Crystal record: Sc2CuZn3 (R-3m)

Sc2CuZn3 was built from Sc2NiZn3 (R-3m) by replacing Ni by Cu.

Method
Our DFT code relaxed the cell in r2SCAN, with our DFT code's soft PAW datasets, plane waves to 500 eV, Gaussian smearing of 0.1 eV. A copy was also relaxed with PBEsol (our DFT code).

Computing times, on virtual CPUs of a shared AMD EPYC server
Method | k-points | One run
r2SCAN (our DFT code) | 9×9×9 | 55 s on 1 CPU
PBEsol (our DFT code) | 9×9×9 | 39 s on 1 CPU
rSCAN (GPAW) | 9×9×9 | not given
One run is the wall time to compute the 6-atom cell from scratch, at fixed geometry with those k-points, plus any analysis of its bands, orbitals and charges, which differs between methods.

The plasma energy is the unscreened one, from the bands' slopes on the Fermi surface, which was sampled on a fine grid of its own, and not on the k-mesh. It is not the plasmon's energy, which is shifted by transitions between bands. Among metals that have been measured, Drude fits to optical data mostly come within 10% of such values for simple and noble metals. They are up to about 40% lower for transition metals and their compounds, and lower still for strongly correlated ones. The mean over directions is a root mean square. The resistivity is only the part that phonons cause in a perfect, ordered crystal, by the Boltzmann equation with harmonic phonons and no thermal expansion. In tests, half of 74 compounds measured 1.1 to 2 times r2SCAN's value, or 1.2 to 2.1 times PBEsol's, in part from their defects. A quarter measured more, carbides often several times as much, and a few about a third less than was computed. The mean over directions is the inverse of the mean conductivity, and is near a polycrystal's value.

Structure
The crystal is trigonal (R-3m). Its primitive cell in fractional coordinates:
a, b, c = 5.142, 5.142, 5.142 Å; α, β, γ = 60.07°, 60.07°, 60.07°
Sc 0.3748 0.3748 0.3748
Sc 0.6252 0.6252 0.6252
Cu 0 0 0
Zn 0 0 0.5
Zn 0.5 0 0
Zn 0 0.5 0

Properties
Method | Formation energy (eV/atom) | Volume per atom (Å³) | Resistivity from phonons at 300 K (mean over directions), in μΩ cm | Drude plasma energy (mean over directions), in eV
r2SCAN | −0.369 | 16.05 | 26.3 | 4.28
PBEsol | −0.342 | 15.73 | 35.3 | 4.21

It has no band gap in r2SCAN, and the states at the Fermi level are mainly Sc d.

Stability
At 0 K, r2SCAN finds no imaginary vibration in a supercell of 48 atoms.